Relaxed structures: CO2

In CO2, every O atom was replaced by S, Se or Te. Each began in the structure of CO2, and the atoms and the lattice relaxed within its symmetry.

CO2 (Pnma), relaxed in r2SCAN+rVV10:
{"group": "Pnma", "cell": {"a": 8.955, "b": 5.034, "c": 3.6}, "sites": [["C", "4c", 0.1315, 0.25, 0.5324], ["O", "4c", 0.0241, 0.25, 0.713], ["O", "4c", 0.239, 0.25, 0.352]]}

CS2 (Pnma), relaxed in r2SCAN+D3(BJ):
{"group": "Pnma", "cell": {"a": 8.404, "b": 6.521, "c": 5.684}, "sites": [["C", "4c", 0.1316, 0.25, 0.5], ["S", "4c", 0.0203, 0.25, 0.7179], ["S", "4c", 0.2433, 0.25, 0.2827]]}

CS2 (Pnma), relaxed in r2SCAN+rVV10:
{"group": "Pnma", "cell": {"a": 8.348, "b": 6.467, "c": 5.661}, "sites": [["C", "4c", 0.1313, 0.25, 0.4997], ["S", "4c", 0.0191, 0.25, 0.7184], ["S", "4c", 0.244, 0.25, 0.2814]]}

CTe2 (Pnma), relaxed in r2SCAN+rVV10:
{"group": "Pnma", "cell": {"a": 9.093, "b": 7.083, "c": 6.329}, "sites": [["C", "4c", 0.1336, 0.25, 0.4972], ["Te", "4c", 0.0088, 0.25, 0.7397], ["Te", "4c", 0.2396, 0.75, 0.757]]}
